Relaxed structures: InAl2P2Sb

In InAl2P2Sb, one Al atom in 10 (next to 4 P) was replaced by Si or Hg. All runs used one cell of 30 atoms, in which the atoms and the lattice relaxed.

InAl2P2Sb (Imm2), relaxed in r2SCAN:
{"group": "Imm2", "cell": {"a": 4.104, "b": 4.145, "c": 17.521}, "sites": [["Al", "2a", 0, 0, 0.3495], ["Al", "2a", 0, 0, 0.9963], ["In", "2a", 0, 0, 0.6539], ["P", "2b", 0, 0.5, 0.5682], ["P", "2b", 0, 0.5, 0.9237], ["Sb", "2b", 0, 0.5, 0.2585]]}

Si substituting for Al (next to 4 P) in InAl2P2Sb (Imm2), 1 in 10, relaxed in r2SCAN:
30
Lattice="4.1677 8.2125 0 8.3411 -4.1091 0 2.0867 -6.1608 -8.6614" pbc="T T T"
Al 6.262 -6.154 -8.59
Al 10.428 -6.185 -8.577
Al 10.421 -2.065 -8.59
Al 6.254 -2.033 -8.577
Si 6.254 2.052 -8.575
P 4.12 -6.161 -7.373
P 4.171 -2.055 -7.351
P 12.563 -2.057 -7.373
P 8.348 -6.166 -7.348
P 8.335 -2.052 -7.348
Al 4.136 -4.099 -6.071
Al 8.341 -4.109 -6.078
Al 4.205 -0.01 -6.071
Al 8.325 -0.008 -6.068
Al 12.525 0.002 -6.068
Sb 6.241 -4.128 -4.521
Sb 10.441 -4.09 -4.521
Sb 6.268 -0.009 -4.457
Sb 10.425 -0.003 -4.495
Sb 6.241 4.112 -4.457
In 6.24 -2.098 -2.658
In 10.435 -2.07 -2.658
In 2.101 -2.011 -2.658
In 10.415 2.064 -2.658
In 6.254 2.052 -2.637
P 4.171 -2.055 -1.163
P 8.341 -2.135 -1.151
P 8.344 2.032 -1.165
P 4.165 2.071 -1.165
P 4.168 6.239 -1.151

Si substituting for Al (next to 4 P) in InAl2P2Sb (Imm2), 1 in 10, relaxed in PBEsol:
30
Lattice="4.1599 8.2033 0 8.3258 -4.1046 0 2.0829 -6.1539 -8.593" pbc="T T T"
Al 10.407 -6.183 -8.508
Al 6.243 -6.144 -8.52
Al 10.408 -2.066 -8.52
Al 6.244 -2.026 -8.508
Si 6.243 2.049 -8.512
P 4.099 -6.153 -7.321
P 8.328 -6.159 -7.294
P 4.163 -2.052 -7.299
P 12.553 -2.056 -7.321
P 8.324 -2.05 -7.294
Al 4.12 -4.093 -6.03
Al 8.326 -4.105 -6.037
Al 4.206 -0.011 -6.03
Al 8.306 -0.008 -6.026
Al 12.505 0.002 -6.026
Sb 6.226 -4.126 -4.488
Sb 10.425 -4.083 -4.488
Sb 10.406 -0.003 -4.459
Sb 6.259 -0.011 -4.412
Sb 6.227 4.11 -4.412
In 6.226 -2.102 -2.63
In 10.414 -2.068 -2.632
In 2.1 -2.003 -2.63
In 6.243 2.049 -2.606
In 10.397 2.062 -2.632
P 8.331 2.026 -1.154
P 4.155 2.072 -1.154
P 4.163 -2.052 -1.147
P 8.324 -2.137 -1.144
P 4.162 6.235 -1.144

Hg substituting for Al (next to 4 P) in InAl2P2Sb (Imm2), 1 in 10, relaxed in r2SCAN:
30
Lattice="4.1772 8.075 0 8.3499 -4.035 0 2.0864 -6.055 -8.9374" pbc="T T T"
Al 10.459 -6.009 -8.879
Al 6.241 -2.061 -8.879
Al 6.309 -6.08 -8.845
Al 10.391 -1.99 -8.845
Hg 6.264 2.02 -8.82
P 8.392 -6.051 -7.585
P 4.175 -2.018 -7.577
P 8.308 -2.019 -7.585
P 4.335 -6.058 -7.516
P 12.365 -2.012 -7.516
Al 4.223 -4.047 -6.255
Al 4.127 0.012 -6.255
Al 8.372 0.004 -6.259
Al 12.505 0.001 -6.259
Al 8.35 -4.035 -6.247
Sb 6.246 0.037 -4.689
Sb 6.281 4.003 -4.689
Sb 10.42 -4.07 -4.608
Sb 6.28 -4 -4.608
Sb 10.439 0.002 -4.642
In 2.067 -2.081 -2.711
In 6.283 -1.954 -2.711
In 10.445 -2.003 -2.715
In 6.264 2.02 -2.708
In 10.432 2.008 -2.715
P 8.363 -1.878 -1.291
P 4.164 5.918 -1.291
P 4.175 -2.018 -1.247
P 4.18 1.97 -1.228
P 8.347 2.07 -1.228

Hg substituting for Al (next to 4 P) in InAl2P2Sb (Imm2), 1 in 10, relaxed in PBEsol:
30
Lattice="4.166 8.0397 0 8.3229 -4.015 0 2.0785 -6.0274 -8.903" pbc="T T T"
Al 6.286 -6.053 -8.812
Al 10.426 -5.983 -8.846
Al 6.219 -2.047 -8.846
Al 10.36 -1.977 -8.812
Hg 6.244 2.012 -8.776
P 8.364 -6.022 -7.562
P 4.161 -2.008 -7.55
P 8.281 -2.008 -7.562
P 4.306 -6.03 -7.497
P 12.34 -2 -7.497
Al 4.211 -4.027 -6.229
Al 8.323 -4.015 -6.225
Al 4.112 0.012 -6.229
Al 8.345 0.004 -6.236
Al 12.467 0.005 -6.236
Sb 6.227 0.041 -4.668
Sb 6.262 3.984 -4.668
Sb 10.385 -4.053 -4.586
Sb 6.261 -3.977 -4.586
Sb 10.406 0.005 -4.623
In 2.057 -2.076 -2.696
In 10.41 -1.992 -2.703
In 6.266 -1.939 -2.696
In 6.244 2.012 -2.691
In 10.402 2.001 -2.703
P 4.161 -2.007 -1.251
P 8.338 -1.888 -1.279
P 4.151 5.912 -1.279
P 4.165 1.964 -1.229
P 8.324 2.061 -1.229
